Relaxed structures: Pt3Si

In Pt3Si, one Si atom in 8 was replaced by Mn or Au. All runs used one cell of 32 atoms, in which the atoms and the lattice relaxed.

Mn substituting for Si in Pt3Si (C2/m), 1 in 8, spin-polarized, relaxed in r2SCAN:
32
Lattice="0 7.8202 0 -0.3171 0 -7.8483 -7.6112 3.9101 3.9561" pbc="T T T"
Pt -2.158 2.081 -5.821
Pt -2.158 5.74 -5.821
Pt -4.14 3.91 -5.453
Pt -0.417 7.82 -5.373
Si -6.018 7.82 -4.183
Si -2.074 3.91 -4.148
Pt -4.097 6.362 -3.893
Pt -4.097 9.279 -3.893
Mn -5.999 3.91 -3.787
Si -2.115 7.82 -3.711
Pt -3.706 3.91 -2.477
Pt -7.612 7.82 -2.455
Pt -2.043 1.739 -2.019
Pt -2.043 6.082 -2.019
Pt -5.911 5.742 -1.874
Pt -5.911 9.899 -1.874
Pt -0.375 3.91 -1.407
Pt -4.193 7.82 -1.397
Si -5.8 3.91 -0.313
Si -1.968 7.82 -0.29
Pt -0.14 1.496 0.005
Pt -3.853 2.465 0.01
Pt -3.853 5.355 0.01
Pt -0.14 6.324 0.005
Pt -7.751 6.384 0.069
Pt -7.751 9.257 0.069
Si -5.816 7.82 0.316
Si -1.933 3.91 0.365
Pt -7.395 3.91 1.449
Pt -3.583 7.82 1.435
Pt -5.742 6.023 2.024
Pt -5.742 9.617 2.024

Mn substituting for Si in Pt3Si (C2/m), 1 in 8, spin-polarized, relaxed in PBEsol:
32
Lattice="0 7.7422 0 -0.2932 0 -7.7553 -7.6304 3.8711 3.9332" pbc="T T T"
Pt -2.146 2.043 -5.754
Pt -2.146 5.699 -5.754
Pt -4.122 3.871 -5.384
Pt -0.366 7.742 -5.339
Si -6.011 7.742 -4.071
Si -2.075 3.871 -4.044
Mn -5.992 3.871 -3.755
Pt -4.086 6.272 -3.838
Pt -4.086 9.213 -3.838
Si -2.103 7.742 -3.698
Pt -3.751 3.871 -2.396
Pt -7.649 7.742 -2.364
Pt -2.034 1.748 -1.982
Pt -2.034 5.994 -1.982
Pt -5.909 5.692 -1.845
Pt -5.909 9.792 -1.845
Pt -0.324 3.871 -1.433
Pt -4.151 7.742 -1.408
Si -5.812 3.871 -0.225
Si -1.959 7.742 -0.227
Pt -0.113 1.505 0.007
Pt -3.859 2.413 0.023
Pt -3.859 5.329 0.023
Pt -0.113 6.238 0.007
Pt -7.764 6.292 0.083
Pt -7.764 9.193 0.083
Si -1.932 3.871 0.305
Si -5.826 7.742 0.266
Pt -7.456 3.871 1.507
Pt -3.628 7.742 1.461
Pt -5.753 5.945 2.009
Pt -5.753 9.539 2.009

Mn substituting for Si in Pt3Si (C2/m), 1 in 8, spin-polarized, relaxed in HSE06:
32
Lattice="0 7.7929 0 -0.301 0 -7.8089 -7.6078 3.8964 3.9517" pbc="T T T"
Pt -2.145 2.079 -5.787
Pt -2.145 5.714 -5.787
Pt -4.12 3.896 -5.433
Pt -0.401 7.793 -5.351
Si -2.073 3.896 -4.105
Si -6.002 7.793 -4.126
Pt -4.087 6.331 -3.866
Pt -4.087 9.255 -3.866
Mn -5.984 3.896 -3.771
Si -2.113 7.793 -3.716
Pt -3.688 3.896 -2.435
Pt -7.604 7.793 -2.412
Pt -2.034 1.715 -2.011
Pt -2.034 6.078 -2.011
Pt -5.895 5.721 -1.833
Pt -5.895 9.865 -1.833
Pt -0.374 3.896 -1.424
Pt -4.172 7.793 -1.395
Si -5.784 3.896 -0.267
Si -1.953 7.793 -0.253
Pt -0.145 1.513 0.006
Pt -3.835 2.443 0.019
Pt -3.835 5.35 0.019
Pt -0.145 6.28 0.006
Pt -7.75 6.351 0.082
Pt -7.75 9.235 0.082
Si -1.926 3.896 0.336
Si -5.817 7.793 0.282
Pt -3.583 7.793 1.446
Pt -7.386 3.896 1.474
Pt -5.741 6.026 2.012
Pt -5.741 9.56 2.012

Au substituting for Si in Pt3Si (C2/m), 1 in 8, relaxed in r2SCAN:
32
Lattice="0 7.8175 0 -0.3395 0 -7.8748 -7.6426 3.9088 3.9489" pbc="T T T"
Pt -2.174 2.033 -5.802
Pt -2.174 5.784 -5.802
Pt -4.094 3.909 -5.51
Pt -0.394 7.818 -5.412
Si -2.081 3.909 -4.162
Si -6.104 7.818 -4.229
Pt -4.161 6.362 -3.911
Pt -4.161 9.273 -3.911
Au -6.075 3.909 -3.817
Si -2.167 7.818 -3.818
Pt -3.66 3.909 -2.468
Pt -7.653 7.818 -2.459
Pt -2.075 1.692 -2.083
Pt -2.075 6.126 -2.083
Pt -5.918 5.781 -1.813
Pt -5.918 9.854 -1.813
Pt -0.444 3.909 -1.445
Pt -4.191 7.818 -1.405
Si -5.799 3.909 -0.301
Si -1.974 7.818 -0.293
Pt -0.231 1.567 -0.03
Pt -3.835 2.466 0.005
Pt -3.835 5.352 0.005
Pt -0.231 6.25 -0.03
Pt -7.799 6.374 0.064
Pt -7.799 9.261 0.064
Si -5.853 7.818 0.273
Si -1.918 3.909 0.411
Pt -7.429 3.909 1.42
Pt -3.603 7.818 1.425
Pt -5.774 6.047 1.995
Pt -5.774 9.588 1.995

Au substituting for Si in Pt3Si (C2/m), 1 in 8, relaxed in PBEsol:
32
Lattice="0 7.7411 0 -0.3067 0 -7.7737 -7.6732 3.8706 3.9313" pbc="T T T"
Pt -2.164 1.993 -5.728
Pt -2.164 5.748 -5.728
Pt -4.07 3.871 -5.431
Pt -0.334 7.741 -5.372
Si -6.096 7.741 -4.107
Si -2.088 3.871 -4.044
Pt -0.155 2.413 -3.85
Pt -0.155 5.328 -3.85
Au -6.065 3.871 -3.77
Pt -4.147 6.279 -3.849
Si -2.137 7.741 -3.78
Pt -4.147 9.203 -3.849
Pt -3.719 3.871 -2.373
Pt -7.697 7.741 -2.356
Pt -2.063 1.716 -2.036
Pt -2.063 6.025 -2.036
Pt -5.919 5.744 -1.771
Pt -5.919 9.738 -1.771
Pt -0.373 3.871 -1.474
Pt -4.132 7.741 -1.413
Si -5.819 3.871 -0.206
Si -1.962 7.741 -0.221
Pt -0.201 1.577 -0.018
Pt -3.844 2.413 0.024
Pt -3.844 5.328 0.024
Pt -0.201 6.164 -0.018
Si -5.87 7.741 0.208
Si -1.916 3.871 0.344
Pt -7.51 3.871 1.487
Pt -3.66 7.741 1.451
Pt -5.795 5.973 1.973
Pt -5.795 9.509 1.973

Au substituting for Si in Pt3Si (C2/m), 1 in 8, relaxed in HSE06:
32
Lattice="0 7.7963 0 -0.3196 0 -7.838 -7.6225 3.8982 3.9488" pbc="T T T"
Pt -2.158 2.036 -5.77
Pt -2.158 5.761 -5.77
Pt -4.073 3.898 -5.495
Pt -0.384 7.796 -5.392
Si -6.072 7.796 -4.167
Si -2.077 3.898 -4.125
Pt -4.138 6.332 -3.882
Pt -4.138 9.261 -3.882
Au -6.035 3.898 -3.792
Si -2.161 7.796 -3.82
Pt -3.627 3.898 -2.422
Pt -7.631 7.796 -2.413
Pt -2.056 1.662 -2.071
Pt -2.056 6.134 -2.071
Pt -5.896 5.759 -1.785
Pt -5.896 9.834 -1.785
Pt -0.446 3.898 -1.464
Pt -4.169 7.796 -1.4
Si -5.768 3.898 -0.263
Si -1.95 7.796 -0.252
Pt -0.222 1.581 -0.024
Pt -3.809 2.441 0.011
Pt -3.809 5.356 0.011
Pt -0.222 6.215 -0.024
Pt -7.778 6.344 0.079
Pt -7.778 9.249 0.079
Si -5.841 7.796 0.25
Si -1.912 3.898 0.378
Pt -3.591 7.796 1.443
Pt -7.389 3.898 1.451
Pt -5.758 6.055 1.989
Pt -5.758 9.538 1.989
